Trigonal Ta4Nb3C7 from first principles

The starting structure is that of TaC (Fm-3m), with 3/7 of the Ta replaced by Nb in one ordered arrangement.

The geometry is from PBEsol (Quantum ESPRESSO, 50 Ry cutoff) under symmetry constraints. Values from the machine-learned potential PET-MAD-S 1.6 follow a separate relaxation.

Computing times, on virtual CPUs of a shared server
Method | k-points | One run
PBEsol (Quantum ESPRESSO) | 11×11×11 | 7.6 min on 16 CPUs
PET-MAD-S 1.6 | n/a | under 1 s on 1 CPU
One run is the wall time to compute the 14-atom cell from scratch, at fixed geometry with those k-points, plus any analysis of its bands, orbitals and charges, which differs between methods.

The density of states is a broadened average over interpolated bands, and can be 20% or more from the value at the Fermi level itself. The formation energy's elemental references include diamond-cubic C.

Trigonal, R-3m (No. 166, hexagonal axes), with a = 3.142 Å, c = 53.872 Å
C 6c (0, 0, 0.4289), 6c (0, 0, 0.1425), 6c (0, 0, 0.2860), 3a (0, 0, 0)
Nb 6c (0, 0, 0.0713), 3b (0, 0, 1/2)
Ta 6c (0, 0, 0.2143), 6c (0, 0, 0.3573)

At 0 K, PET-MAD-S 1.6 finds it unstable, with imaginary vibration in a supercell of 56 atoms (down to 79i cm⁻¹).

Property | Method and value
Formation energy (eV/atom) | PBEsol gives −0.667, PET-MAD-S 1.6 gives −0.724
Volume per atom (Å³) | PBEsol gives 10.96, PET-MAD-S 1.6 gives 11.20
Bulk modulus (GPa) | PET-MAD-S 1.6 gives 234
Density of states within 0.4 eV of E_F (states/eV per atom) | PBEsol gives 0.33

It has no band gap in PBEsol, and the states at the Fermi level are mainly Ta d and Nb d.